Relaxed structures: Ti2In2N

Films of Ti2In2N with (11-20) faces were cut to different thicknesses. Each has the bulk's composition, and bare surfaces. Indices refer to the conventional cell of the ordered crystal (R-3m). The in-plane lattice was held at the bulk's, and all atoms relaxed.

The (11-20) surface of Ti2In2N (R-3m), 6.2 Å film, relaxed in r2SCAN:
20
Lattice="9.8671 0.0188 0 -1.0019 5.3248 0 0 0 17.6792" pbc="T T F"
In 3.477 0.021 6.394
In 5.388 5.323 6.394
Ti 0.778 1.217 6.622
Ti 8.088 4.126 6.622
N -0.501 2.662 6.703
In 3.023 2.677 7.894
In 5.843 2.666 7.894
N 0 0 8.044
Ti 8.438 1.552 8.12
Ti 0.427 3.792 8.12
Ti 0.928 1.129 9.559
N -0.501 2.662 9.636
Ti 7.937 4.214 9.559
In 3.524 0.015 9.785
In 5.342 5.329 9.785
N 0 0 10.976
Ti 8.589 1.464 11.057
Ti 0.277 3.88 11.057
In 2.976 2.683 11.285
In 5.889 2.661 11.285

The (11-20) surface of Ti2In2N (R-3m), 6.2 Å film, relaxed in PBEsol:
20
Lattice="9.7397 -0.0001 0 -0.9991 5.31 0 0 0 17.6792" pbc="T T F"
In 3.431 0.002 6.441
In 5.309 5.308 6.441
Ti 0.772 1.215 6.646
Ti 7.969 4.095 6.646
N -0.5 2.655 6.711
In 2.974 2.655 7.91
In 5.766 2.655 7.91
N 0 0 8.053
Ti 8.33 1.526 8.127
Ti 0.411 3.784 8.127
Ti 0.911 1.129 9.552
N -0.5 2.655 9.626
Ti 7.83 4.181 9.552
In 3.474 0 9.77
In 6.266 0 9.77
N 0 0 10.969
Ti 8.468 1.44 11.033
Ti 0.272 3.87 11.033
In 2.932 2.657 11.239
In 5.809 2.653 11.239

The (11-20) surface of Ti2In2N (R-3m), 7.8 Å film, relaxed in r2SCAN:
25
Lattice="9.8671 0.0188 0 -1.0019 5.3248 0 0 0 19.2389" pbc="T T F"
In 6.406 0.046 6.322
In 2.459 5.297 6.322
Ti 0.773 1.208 6.648
Ti 8.092 4.136 6.648
N -0.501 2.662 6.706
In 3.015 2.607 7.873
In 5.85 2.736 7.873
N 0 0 8.091
Ti 8.424 1.554 8.105
Ti 0.441 3.79 8.105
In 6.322 0.121 9.619
Ti 0.89 1.113 9.619
N -0.501 2.662 9.619
Ti 7.975 4.23 9.619
In 2.544 5.223 9.619
N 0 0 11.148
Ti 8.424 1.554 11.134
Ti 0.441 3.79 11.134
In 3.015 2.607 11.366
In 5.85 2.736 11.366
N -0.501 2.662 12.533
Ti 0.773 1.208 12.591
Ti 8.092 4.136 12.591
In 6.406 0.046 12.917
In 2.459 5.297 12.917

The (11-20) surface of Ti2In2N (R-3m), 7.8 Å film, relaxed in PBEsol:
25
Lattice="9.7397 -0.0001 0 -0.9991 5.31 0 0 0 19.2389" pbc="T T F"
In 6.323 0.064 6.377
In 2.417 5.246 6.377
Ti 0.766 1.201 6.669
N -0.5 2.655 6.707
Ti 7.975 4.109 6.669
In 2.967 2.576 7.911
In 5.774 2.734 7.911
N 0 0 8.099
Ti 8.319 1.531 8.111
Ti 0.422 3.779 8.111
In 6.243 0.121 9.619
Ti 0.871 1.107 9.619
N -0.5 2.655 9.619
Ti 7.87 4.203 9.619
In 2.498 5.189 9.619
N 0 0 11.139
Ti 8.319 1.531 11.127
Ti 0.422 3.779 11.127
In 2.967 2.576 11.328
In 5.774 2.734 11.328
N -0.5 2.655 12.532
Ti 0.766 1.201 12.57
Ti 7.975 4.109 12.57
In 6.323 0.064 12.862
In 2.417 5.246 12.862

The (11-20) surface of Ti2In2N (R-3m), 9.4 Å film, relaxed in r2SCAN:
30
Lattice="9.8671 0.0188 0 -1.0019 5.3248 0 0 0 20.7986" pbc="T T F"
In 6.405 0.071 6.314
In 2.46 5.273 6.314
Ti 0.771 1.206 6.656
N -0.501 2.662 6.721
Ti 8.094 4.138 6.656
In 3.018 2.594 7.785
In 5.847 2.749 7.785
N 0 0 8.093
Ti 8.415 1.561 8.116
Ti 0.45 3.782 8.116
In 6.32 0.184 9.632
Ti 0.894 1.109 9.598
Ti 7.971 4.235 9.598
In 2.545 5.16 9.632
N -0.501 2.662 9.66
N 0 0 11.138
Ti 8.472 1.573 11.201
In 3.046 2.498 11.167
In 5.819 2.846 11.167
Ti 0.393 3.771 11.201
Ti 0.951 1.12 12.682
N -0.501 2.662 12.706
Ti 7.914 4.224 12.682
In 6.348 0.087 13.014
In 2.517 5.257 13.014
N 0 0 14.078
Ti 8.595 1.475 14.143
Ti 0.271 3.868 14.143
In 2.961 2.61 14.485
In 5.904 2.733 14.485

The (11-20) surface of Ti2In2N (R-3m), 9.4 Å film, relaxed in PBEsol:
30
Lattice="9.7397 -0.0001 0 -0.9991 5.31 0 0 0 20.7986" pbc="T T F"
In 6.323 0.076 6.374
In 2.417 5.234 6.374
Ti 0.764 1.199 6.686
N -0.5 2.655 6.733
Ti 7.977 4.111 6.686
In 2.971 2.57 7.838
In 5.77 2.74 7.838
N 0 0 8.11
Ti 8.31 1.537 8.133
Ti 0.431 3.773 8.133
In 6.243 0.166 9.641
Ti 0.876 1.106 9.605
Ti 7.865 4.204 9.605
In 2.498 5.144 9.641
N -0.5 2.655 9.663
N 0 0 11.136
Ti 8.364 1.549 11.194
In 2.998 2.489 11.157
In 5.743 2.821 11.157
Ti 0.376 3.761 11.194
Ti 0.93 1.118 12.665
N -0.5 2.655 12.689
Ti 7.811 4.192 12.665
In 6.269 0.085 12.961
In 2.471 5.225 12.961
N 0 0 14.065
Ti 8.476 1.456 14.113
Ti 0.265 3.854 14.113
In 2.917 2.579 14.425
In 5.824 2.731 14.425

The (11-20) surface of Ti2In2N (R-3m), 10.9 Å film, relaxed in r2SCAN:
35
Lattice="9.8671 0.0188 0 -1.0019 5.3248 0 0 0 22.3583" pbc="T T F"
In 6.414 0.062 6.271
In 2.451 5.282 6.271
Ti 0.774 1.207 6.668
N -0.501 2.662 6.732
Ti 8.091 4.137 6.668
In 3.015 2.597 7.789
In 5.85 2.746 7.789
N 0 0 8.105
Ti 8.423 1.566 8.13
Ti 0.442 3.778 8.13
In 6.318 0.188 9.554
Ti 0.899 1.106 9.63
Ti 7.966 4.238 9.63
In 2.547 5.156 9.554
N -0.501 2.662 9.666
N 0 0 11.179
Ti 8.446 1.576 11.179
In 3.044 2.481 11.179
In 5.821 2.863 11.179
Ti 0.419 3.767 11.179
Ti 0.899 1.106 12.728
N -0.501 2.662 12.692
Ti 7.966 4.238 12.728
In 6.318 0.188 12.804
In 2.547 5.156 12.804
Ti 8.423 1.566 14.228
Ti 0.442 3.778 14.228
N 0 0 14.253
In 3.015 2.597 14.569
In 5.85 2.746 14.569
N -0.501 2.662 15.627
Ti 0.774 1.207 15.691
Ti 8.091 4.137 15.691
In 6.414 0.062 16.088
In 2.451 5.282 16.088

The (11-20) surface of Ti2In2N (R-3m), 10.9 Å film, relaxed in PBEsol:
35
Lattice="9.7397 -0.0001 0 -0.9991 5.31 0 0 0 22.3583" pbc="T T F"
In 6.33 0.073 6.334
In 2.411 5.237 6.334
Ti 0.765 1.196 6.694
N -0.5 2.655 6.744
Ti 7.976 4.114 6.694
In 2.967 2.567 7.843
In 5.774 2.743 7.843
N 0 0 8.123
Ti 8.319 1.543 8.145
Ti 0.422 3.767 8.145
In 6.242 0.168 9.571
Ti 0.877 1.102 9.636
Ti 7.863 4.208 9.636
In 2.499 5.142 9.571
N -0.5 2.655 9.67
N 0 0 11.179
Ti 8.355 1.551 11.179
In 2.995 2.472 11.179
In 5.746 2.838 11.179
Ti 0.385 3.759 11.179
Ti 0.877 1.102 12.722
N -0.5 2.655 12.688
Ti 7.863 4.208 12.722
In 6.242 0.168 12.787
In 2.499 5.142 12.787
N 0 0 14.235
Ti 8.319 1.543 14.213
Ti 0.422 3.767 14.213
In 2.967 2.567 14.515
In 5.774 2.743 14.515
N -0.5 2.655 15.614
Ti 0.765 1.196 15.664
Ti 7.976 4.114 15.664
In 6.33 0.073 16.024
In 2.411 5.237 16.024
